Relaxed structures: VNi2

In VNi2, every V atom was replaced by Ti or Mn. Each began in the structure of VNi2, and the atoms and the lattice relaxed within its symmetry.

VNi2 (Immm), relaxed in PBEsol (VASP):
{"group": "Immm", "cell": {"a": 2.497, "b": 3.518, "c": 7.505}, "sites": [["Ni", "4i", 0, 0, 0.3321], ["V", "2a", 0, 0, 0]]}

VNi2 (Immm), relaxed in BEEF-vdW (VASP):
{"group": "Immm", "cell": {"a": 2.546, "b": 3.572, "c": 7.634}, "sites": [["Ni", "4i", 0, 0, 0.3323], ["V", "2a", 0, 0, 0]]}

VNi2 (Immm), relaxed in AM05 (SIESTA):
{"group": "Immm", "cell": {"a": 2.494, "b": 3.495, "c": 7.494}, "sites": [["Ni", "4i", 0, 0, 0.3321], ["V", "2a", 0, 0, 0]]}

TiNi2 (Immm), unstable to distortion according to a learned potential, relaxed in BEEF-vdW (VASP):
{"group": "Immm", "cell": {"a": 2.932, "b": 3.238, "c": 7.978}, "sites": [["Ni", "4i", 0, 0, 0.336], ["Ti", "2a", 0, 0, 0]]}

TiNi2 (Immm), unstable to distortion according to a learned potential, relaxed in r2SCAN (VASP):
{"group": "Immm", "cell": {"a": 2.883, "b": 3.214, "c": 7.884}, "sites": [["Ni", "4i", 0, 0, 0.3353], ["Ti", "2a", 0, 0, 0]]}

TiNi2 (Immm), unstable to distortion according to a learned potential, relaxed in AM05 (SIESTA) (doubtful: it relaxed to a cell whose proportions differ from the given one's by over 8%):
{"group": "Immm", "cell": {"a": 2.935, "b": 3.079, "c": 7.88}, "sites": [["Ni", "4i", 0, 0, 0.3357], ["Ti", "2a", 0, 0, 0]]}

MnNi2 (Immm), spin-polarized, not the ground state, relaxed in BEEF-vdW (VASP) (doubtful):
{"group": "Immm", "cell": {"a": 2.642, "b": 3.416, "c": 7.886}, "sites": [["Mn", "2a", 0, 0, 0], ["Ni", "4i", 0, 0, 0.3332]]}

MnNi2 (Immm), spin-polarized, not the ground state, relaxed in AM05 (SIESTA):
{"group": "Immm", "cell": {"a": 2.434, "b": 3.473, "c": 7.334}, "sites": [["Mn", "2a", 0, 0, 0], ["Ni", "4i", 0, 0, 0.3341]]}

TiNi2 (Immm), held on the lattice of VNi2, relaxed in PBEsol (VASP):
{"group": "Immm", "cell": {"a": 2.497, "b": 3.518, "c": 7.505}, "sites": [["Ni", "4i", 0, 0, 0.3289], ["Ti", "2a", 0, 0, 0]]}

TiNi2 (Immm), held on the lattice of VNi2, relaxed in BEEF-vdW (VASP):
{"group": "Immm", "cell": {"a": 2.546, "b": 3.572, "c": 7.634}, "sites": [["Ni", "4i", 0, 0, 0.3296], ["Ti", "2a", 0, 0, 0]]}

TiNi2 (Immm), held on the lattice of VNi2, relaxed in r2SCAN (VASP):
{"group": "Immm", "cell": {"a": 2.509, "b": 3.529, "c": 7.544}, "sites": [["Ni", "4i", 0, 0, 0.3288], ["Ti", "2a", 0, 0, 0]]}

TiNi2 (Immm), held on the lattice of VNi2, relaxed in AM05 (SIESTA):
{"group": "Immm", "cell": {"a": 2.494, "b": 3.494, "c": 7.495}, "sites": [["Ni", "4i", 0, 0, 0.3293], ["Ti", "2a", 0, 0, 0]]}
